Relaxed structures: HfMoFe2Sb2

In HfMoFe2Sb2, one Hf atom in 4 was replaced by Sc, Y or Zr. All runs used one cell of 24 atoms, in which the atoms and the lattice relaxed.

Sc substituting for Hf in HfMoFe2Sb2 (R3m), 1 in 4, relaxed in PBEsol (VASP):
{"group": "R3m", "cell": {"a": 8.371, "c": 20.381}, "sites": [["Fe", "3a", 0, 0, 0.3693], ["Fe", "3a", 0, 0, 0.8815], ["Fe", "9b", 0.0037, 0.5018, 0.8821], ["Fe", "9b", 0.1671, 0.3342, 0.7044], ["Hf", "9b", 0.1668, 0.3335, 0.8337], ["Mo", "3a", 0, 0, 0.9985], ["Mo", "9b", 0.0011, 0.5005, 0.9984], ["Sb", "3a", 0, 0, 0.2494], ["Sb", "3a", 0, 0, 0.7487], ["Sb", "9b", 0.0019, 0.5009, 0.2496], ["Sb", "9b", 0.1674, 0.3347, 0.0827], ["Sc", "3a", 0, 0, 0.4999]]}

Y substituting for Hf in HfMoFe2Sb2 (R3m), 1 in 4, relaxed in PBEsol (VASP):
{"group": "R3m", "cell": {"a": 8.404, "c": 20.525}, "sites": [["Fe", "3a", 0, 0, 0.3678], ["Fe", "3a", 0, 0, 0.881], ["Fe", "9b", 0.007, 0.5035, 0.8836], ["Fe", "9b", 0.1669, 0.3338, 0.7044], ["Hf", "9b", 0.1667, 0.3334, 0.8337], ["Mo", "3a", 0, 0, 0.9981], ["Mo", "9b", 0.0015, 0.5008, 0.9984], ["Sb", "3a", 0, 0, 0.2493], ["Sb", "3a", 0, 0, 0.7487], ["Sb", "9b", 0.0041, 0.5021, 0.7477], ["Sb", "9b", 0.1679, 0.3359, 0.5841], ["Y", "3a", 0, 0, 0.4994]]}

Zr substituting for Hf in HfMoFe2Sb2 (R3m), 1 in 4, relaxed in PBEsol (VASP):
{"group": "R3m", "cell": {"a": 8.378, "c": 20.369}, "sites": [["Fe", "3a", 0, 0, 0.3706], ["Fe", "3a", 0, 0, 0.8815], ["Fe", "9b", 0.0007, 0.5003, 0.8817], ["Fe", "9b", 0.1667, 0.3335, 0.7043], ["Hf", "9b", 0.0001, 0.5, 0.5004], ["Mo", "3a", 0, 0, 0.9984], ["Mo", "9b", 0.0002, 0.5001, 0.9984], ["Sb", "3a", 0, 0, 0.2497], ["Sb", "3a", 0, 0, 0.749], ["Sb", "9b", 0.0008, 0.5004, 0.7488], ["Sb", "9b", 0.167, 0.334, 0.5832], ["Zr", "3a", 0, 0, 0.5003]]}
